Relaxed structures: ScGa3O6

Biaxial strain was applied to ScGa3O6 in the (001) plane. Positive strain is tensile. Indices refer to the conventional cell of the ordered crystal (Cm). The atoms and the rest of the lattice relaxed, so that the only stress is the imposed one.

ScGa3O6 (Cm), +0.8% biaxial strain in the (001) plane, relaxed in PBEsol:
{"group": "Cm", "cell": {"a": 11.221, "b": 3.073, "c": 6.428, "beta": 106.17}, "sites": [["Ga", "2a", 0.1212, 0, 0.823], ["Ga", "2a", 0.1529, 0.5, 0.3458], ["Ga", "2a", 0.3464, 0, 0.6754], ["O", "2a", 0.023, 0.5, 0.7829], ["O", "2a", 0.1566, 0, 0.5404], ["O", "2a", 0.2051, 0, 0.129], ["O", "2a", 0.3058, 0.5, 0.8484], ["O", "2a", 0.3352, 0.5, 0.47], ["O", "2a", 0.4847, 0, 0.212], ["Sc", "2a", 0.369, 0.5, 0.1729]]}

ScGa3O6 (Cm), +1.6% biaxial strain in the (001) plane, relaxed in PBEsol:
{"group": "Cm", "cell": {"a": 11.31, "b": 3.098, "c": 6.399, "beta": 106.53}, "sites": [["Ga", "2a", 0.1541, 0.5, 0.3227], ["Ga", "2a", 0.347, 0, 0.6544], ["Ga", "2a", 0.3816, 0.5, 0.1788], ["O", "2a", 0.015, 0.5, 0.7851], ["O", "2a", 0.1667, 0, 0.531], ["O", "2a", 0.1903, 0, 0.1504], ["O", "2a", 0.2955, 0.5, 0.8734], ["O", "2a", 0.3425, 0.5, 0.4579], ["O", "2a", 0.4776, 0, 0.2207], ["Sc", "2a", 0.1298, 0, 0.8256]]}

ScGa3O6 (Cm), +2.4% biaxial strain in the (001) plane, relaxed in PBEsol:
{"group": "Cm", "cell": {"a": 11.399, "b": 3.122, "c": 6.37, "beta": 106.85}, "sites": [["Ga", "2a", 0.1545, 0.5, 0.321], ["Ga", "2a", 0.3468, 0, 0.655], ["Ga", "2a", 0.3844, 0.5, 0.1807], ["O", "2a", 0.0147, 0.5, 0.7821], ["O", "2a", 0.1684, 0, 0.5322], ["O", "2a", 0.1865, 0, 0.1491], ["O", "2a", 0.2965, 0.5, 0.8757], ["O", "2a", 0.3415, 0.5, 0.4561], ["O", "2a", 0.4785, 0, 0.2243], ["Sc", "2a", 0.1283, 0, 0.824]]}

ScGa3O6 (Cm), +2.4% biaxial strain in the (001) plane, other dimensions held, relaxed in PBEsol:
{"group": "Cm", "cell": {"a": 11.399, "b": 3.122, "c": 6.473, "beta": 106.15}, "sites": [["Ga", "2a", 0.1156, 0, 0.8242], ["Ga", "2a", 0.1505, 0.5, 0.3577], ["Ga", "2a", 0.3463, 0, 0.6762], ["O", "2a", 0.0221, 0.5, 0.774], ["O", "2a", 0.1584, 0, 0.5492], ["O", "2a", 0.2074, 0, 0.1174], ["O", "2a", 0.3189, 0.5, 0.848], ["O", "2a", 0.3281, 0.5, 0.4625], ["O", "2a", 0.4852, 0, 0.2212], ["Sc", "2a", 0.3673, 0.5, 0.1696]]}
